Relaxed structures: Al2PAs

One point defect at a time was put into Al2PAs: P vacancy (site 3 of 4); H interstitial. The perfect cell has 32 atoms. Its lattice was held, and the atoms relaxed.

A neutral P vacancy (site 3 of 4) in Al2PAs (P1), 32-atom cell, spin-polarized, relaxed in r2SCAN (VASP):
31
Lattice="0 7.8645 0 -1.7344 3.9323 6.5841 13.3698 -1.9661 0.0027" pbc="T T T"
Al 9.913 0.016 0.341
Al 9.914 3.931 0.332
Al 6.602 1.963 0.51
Al 6.537 5.897 0.557
As 0.458 1.987 1.298
As 0.48 5.877 1.308
P 10.284 1.978 1.644
P 10.429 5.903 1.581
Al 2.87 1.966 1.876
Al 2.906 5.875 1.903
Al 12.646 1.972 2.204
Al 12.738 5.895 2.186
P 6.785 5.893 2.93
As 3.494 3.894 3.234
As 3.44 7.874 3.228
Al 8.612 1.999 3.446
Al 9.077 5.916 3.528
Al 5.915 3.863 3.862
Al 5.842 7.87 3.877
As -0.323 3.938 4.602
As -0.373 7.87 4.607
As 9.472 3.898 4.84
As 9.466 7.942 4.829
Al 2.068 3.926 5.244
Al 2.028 7.861 5.251
Al 11.868 3.914 5.46
Al 11.868 7.896 5.467
P 5.89 3.909 6.266
P 5.885 7.882 6.269
P 2.535 5.895 6.529
P 2.498 9.824 6.519

A neutral P vacancy (site 3 of 4) in Al2PAs (P1), 32-atom cell, spin-polarized, relaxed in PBEsol (VASP) (doubtful: it relaxed to a cell whose proportions differ from the given one's by over 8%):
31
Lattice="0 7.8696 0 -1.7356 3.9348 6.5881 13.3664 -1.9674 -0.0006" pbc="T T T"
Al 9.912 0.017 0.34
Al 9.915 3.934 0.328
Al 6.616 1.958 0.548
Al 6.534 5.899 0.557
As 0.448 1.995 1.295
As 0.478 5.878 1.305
P 10.262 1.981 1.649
P 10.429 5.907 1.576
Al 2.864 1.971 1.875
Al 2.909 5.874 1.907
Al 12.626 1.977 2.204
Al 12.736 5.899 2.184
P 6.785 5.893 2.93
As 3.516 3.893 3.239
As 3.446 7.881 3.231
Al 8.541 2.005 3.412
Al 9.08 5.923 3.526
Al 5.945 3.847 3.866
Al 5.854 7.875 3.878
As -0.31 3.944 4.605
As -0.376 7.877 4.613
As 9.451 3.886 4.825
As 9.446 7.97 4.811
Al 2.086 3.933 5.25
Al 2.033 7.861 5.258
Al 11.854 3.912 5.452
Al 11.856 7.911 5.46
P 5.886 3.909 6.272
P 5.882 7.884 6.275
P 2.547 5.899 6.543
P 2.495 9.83 6.523

A neutral H interstitial in Al2PAs (P1), 32-atom cell, spin-polarized, relaxed in r2SCAN (VASP):
33
Lattice="0 7.8645 0 -1.7344 3.9323 6.5841 13.3698 -1.9661 0.0027" pbc="T T T"
P 4.335 2.028 0.017
Al 9.878 -0.007 0.309
Al 9.909 3.935 0.308
Al 6.628 1.996 0.61
Al 6.586 5.874 0.582
As 0.539 1.955 1.311
As 0.539 5.897 1.32
P 10.402 1.961 1.512
P 10.439 5.899 1.567
Al 2.928 1.966 1.917
Al 2.929 5.898 1.922
Al 12.702 1.958 2.074
Al 12.748 5.895 2.178
P 6.782 5.907 2.945
P 6.861 1.956 2.976
As 3.492 3.929 3.226
As 3.435 7.867 3.254
Al 9.184 1.957 3.541
Al 9.063 5.9 3.5
Al 5.848 3.92 3.862
Al 5.814 7.876 3.872
As -0.848 3.924 4.45
As -0.295 7.849 4.596
H 0.83 3.993 4.945
As 9.506 3.964 4.879
As 9.535 7.823 4.882
Al 2.073 7.861 5.276
Al 2.421 3.949 5.395
Al 11.85 3.994 5.5
Al 11.877 7.783 5.507
P 5.858 3.927 6.266
P 5.903 7.875 6.259
P 2.561 9.785 6.577

A neutral H interstitial in Al2PAs (P1), 32-atom cell, spin-polarized, relaxed in PBEsol (VASP) (doubtful: it relaxed to a cell whose proportions differ from the given one's by over 8%):
33
Lattice="0 7.8696 0 -1.7356 3.9348 6.5881 13.3664 -1.9674 -0.0006" pbc="T T T"
P 4.316 2.028 0.012
Al 9.857 -0.006 0.304
Al 9.899 3.94 0.312
Al 6.616 2 0.609
Al 6.575 5.874 0.582
As 0.53 1.957 1.327
As 0.533 5.904 1.341
P 10.393 1.962 1.514
P 10.421 5.906 1.559
Al 2.921 1.962 1.915
Al 2.925 5.907 1.925
Al 12.688 1.962 2.075
Al 12.721 5.9 2.176
P 6.779 5.914 2.944
P 6.856 1.957 2.973
As 3.502 3.93 3.206
As 3.439 7.874 3.258
Al 9.172 1.957 3.535
Al 9.062 5.905 3.497
Al 5.86 3.924 3.861
Al 5.823 7.882 3.878
As -0.788 3.931 4.485
As -0.295 7.854 4.594
H 0.844 3.985 4.864
As 9.5 3.961 4.876
As 9.538 7.834 4.887
Al 2.07 7.862 5.278
Al 2.496 3.944 5.404
Al 11.843 4.012 5.516
Al 11.882 7.778 5.527
P 5.826 3.931 6.262
P 5.892 7.879 6.263
P 2.541 9.782 6.581
